Relaxed structures: Fe3Ni4Al

In Fe3Ni4Al, one Al atom in 4 was replaced by Cu, Ga or Ge. All runs used one cell of 32 atoms, in which the atoms and the lattice relaxed.

Fe3Ni4Al (C2/m), spin-polarized, relaxed in r2SCAN:
{"group": "C2/m", "cell": {"a": 5.139, "b": 5.141, "c": 7.361, "beta": 110.42}, "sites": [["Al", "2b", 0, 0.5, 0], ["Fe", "2a", 0, 0, 0], ["Fe", "4i", 0.2481, 0.5, 0.4961], ["Ni", "8j", 0.1266, 0.25, 0.7533]]}

Fe3Ni4Al (C2/m), spin-polarized, relaxed in PBEsol:
{"group": "C2/m", "cell": {"a": 4.989, "b": 4.989, "c": 7.462, "beta": 109.52}, "sites": [["Al", "2b", 0, 0.5, 0], ["Fe", "2a", 0, 0, 0], ["Fe", "4i", 0.248, 0.5, 0.496], ["Ni", "8j", 0.1238, 0.25, 0.7476]]}

Cu substituting for Al in Fe3Ni4Al (C2/m), 1 in 4, spin-polarized, relaxed in r2SCAN:
{"group": "C2/m", "cell": {"a": 10.252, "b": 10.257, "c": 7.35, "beta": 110.4}, "sites": [["Al", "2a", 0, 0, 0], ["Al", "4e", 0.25, 0.25, 0], ["Cu", "2b", 0, 0.5, 0], ["Fe", "4g", 0, 0.2548, 0], ["Fe", "4i", 0.1233, 0, 0.4955], ["Fe", "4i", 0.1249, 0.5, 0.4974], ["Fe", "4i", 0.2451, 0.5, 0.9999], ["Fe", "8j", 0.1261, 0.2494, 0.5043], ["Ni", "8j", 0.0625, 0.3752, 0.7516], ["Ni", "8j", 0.0638, 0.1248, 0.7553], ["Ni", "8j", 0.186, 0.1249, 0.2448], ["Ni", "8j", 0.1868, 0.3753, 0.2483]]}

Cu substituting for Al in Fe3Ni4Al (C2/m), 1 in 4, spin-polarized, relaxed in PBEsol:
{"group": "C2/m", "cell": {"a": 9.977, "b": 9.977, "c": 7.442, "beta": 109.58}, "sites": [["Al", "2b", 0, 0.5, 0], ["Al", "4e", 0.25, 0.25, 0], ["Cu", "2a", 0, 0, 0], ["Fe", "4g", 0, 0.2469, 0], ["Fe", "4i", 0.124, 0.5, 0.4961], ["Fe", "4i", 0.1242, 0, 0.4966], ["Fe", "4i", 0.2469, 0, 0.0001], ["Fe", "8j", 0.1261, 0.2501, 0.5044], ["Ni", "8j", 0.0617, 0.1247, 0.7485], ["Ni", "8j", 0.0622, 0.375, 0.7489], ["Ni", "8j", 0.1875, 0.1246, 0.2517], ["Ni", "8j", 0.1876, 0.375, 0.2509]]}

Ga substituting for Al in Fe3Ni4Al (C2/m), 1 in 4, spin-polarized, relaxed in r2SCAN:
{"group": "C2/m", "cell": {"a": 10.272, "b": 10.276, "c": 7.371, "beta": 110.38}, "sites": [["Al", "2a", 0, 0, 0], ["Al", "4e", 0.25, 0.25, 0], ["Fe", "4g", 0, 0.2504, 0], ["Fe", "4i", 0.1237, 0, 0.4959], ["Fe", "4i", 0.1246, 0.5, 0.4973], ["Fe", "4i", 0.2495, 0.5, 0.9999], ["Fe", "8j", 0.1261, 0.2498, 0.5043], ["Ga", "2b", 0, 0.5, 0], ["Ni", "8j", 0.0632, 0.3747, 0.7524], ["Ni", "8j", 0.0635, 0.125, 0.7538], ["Ni", "8j", 0.1864, 0.1251, 0.2462], ["Ni", "8j", 0.1871, 0.3749, 0.2476]]}

Ga substituting for Al in Fe3Ni4Al (C2/m), 1 in 4, spin-polarized, relaxed in PBEsol:
{"group": "C2/m", "cell": {"a": 9.979, "b": 9.979, "c": 7.468, "beta": 109.53}, "sites": [["Al", "2b", 0, 0.5, 0], ["Al", "4e", 0.25, 0.25, 0], ["Fe", "4g", 0, 0.2494, 0], ["Fe", "4i", 0.1238, 0.5, 0.4958], ["Fe", "4i", 0.1244, 0, 0.497], ["Fe", "4i", 0.2494, 0, 0], ["Fe", "8j", 0.1261, 0.2502, 0.5043], ["Ga", "2a", 0, 0, 0], ["Ni", "8j", 0.0618, 0.1253, 0.7469], ["Ni", "8j", 0.062, 0.3751, 0.748], ["Ni", "8j", 0.1878, 0.375, 0.2519], ["Ni", "8j", 0.1885, 0.1252, 0.2532]]}

Ge substituting for Al in Fe3Ni4Al (C2/m), 1 in 4, spin-polarized, relaxed in r2SCAN:
{"group": "C2/m", "cell": {"a": 10.26, "b": 10.261, "c": 7.391, "beta": 110.3}, "sites": [["Al", "2a", 0, 0, 0], ["Al", "4e", 0.25, 0.25, 0], ["Fe", "4g", 0, 0.2496, 0], ["Fe", "4i", 0.1239, 0, 0.4961], ["Fe", "4i", 0.1249, 0.5, 0.499], ["Fe", "4i", 0.2496, 0, 0.0001], ["Fe", "8j", 0.1261, 0.2499, 0.5045], ["Ge", "2b", 0, 0.5, 0], ["Ni", "8j", 0.063, 0.375, 0.753], ["Ni", "8j", 0.0635, 0.1251, 0.7536], ["Ni", "8j", 0.1865, 0.1253, 0.2463], ["Ni", "8j", 0.1867, 0.3752, 0.2471]]}

Ge substituting for Al in Fe3Ni4Al (C2/m), 1 in 4, spin-polarized, relaxed in PBEsol:
{"group": "C2/m", "cell": {"a": 9.978, "b": 9.979, "c": 7.473, "beta": 109.51}, "sites": [["Al", "2a", 0, 0, 0], ["Al", "4e", 0.25, 0.25, 0], ["Fe", "4g", 0, 0.2519, 0], ["Fe", "4i", 0.1235, 0, 0.4952], ["Fe", "4i", 0.125, 0.5, 0.4986], ["Fe", "4i", 0.2481, 0.5, 0], ["Fe", "8j", 0.1261, 0.2497, 0.5046], ["Ge", "2b", 0, 0.5, 0], ["Ni", "8j", 0.0614, 0.3747, 0.7463], ["Ni", "8j", 0.0622, 0.125, 0.7484], ["Ni", "8j", 0.1877, 0.1252, 0.2514], ["Ni", "8j", 0.1886, 0.375, 0.2539]]}
